Computed properties of CuGaSi (P4/nmm)

CuGaSi was derived from AgGaSi (F-43m; itself made from Mg2Si by substitution) by replacing Ag by Cu, then rearranging the Ga and Cu atoms into a pattern of space group P4/nmm.

How was it computed?
We optimised the atoms and lattice with plane-wave PBE in VASP, keeping the symmetry. For comparison we relaxed it with the machine-learned potential PET-MAD-S 1.6.

Computing times, on virtual CPUs of a shared server
Method | k-points | One run
PBE (VASP) | 9×9×7 | not given
r2SCAN (GPAW) | 9×9×7 | 3.9 min on 2 CPUs
PET-MAD-S 1.6 | n/a | under 1 s on 1 CPU
One run is the wall time to compute the 6-atom cell from scratch, at fixed geometry with those k-points, plus any analysis of its bands, orbitals and charges, which differs between methods.

A machine-learned potential finds that this structure, once disturbed, distorts and gains at least 6 meV per atom. The density of states is a broadened average over interpolated bands, and can be 20% or more from the value at the Fermi level itself.

Where are the atoms?
The crystal is tetragonal (P4/nmm). Its primitive cell in extended XYZ format, in Å:
6
Lattice="-4.2225 0 0 0 -4.2225 0 0 0 5.4818" pbc="T T T"
Si 0 0 5.343
Si -2.111 -2.111 2.88
Ga -2.111 0 1.37
Ga 0 -2.111 1.37
Cu 0 -2.111 4.111
Cu -2.111 0 4.111

What does the calculation predict?
Formation energy (eV/atom): PBE gives 0.083, PET-MAD-S 1.6 gives 0.120
Volume per atom (Å³): PBE gives 16.29, PET-MAD-S 1.6 gives 15.58
Density of states at E_F (states/eV per atom): PBE gives 0.29
Highest phonon at Γ (cm⁻¹): PBE gives 297, PET-MAD-S 1.6 gives 317

It has no band gap in PBE.

What is known of its stability?
At 0 K, PBE finds a vibration that is very soft or unstable. In PBE it is unstable against its elements.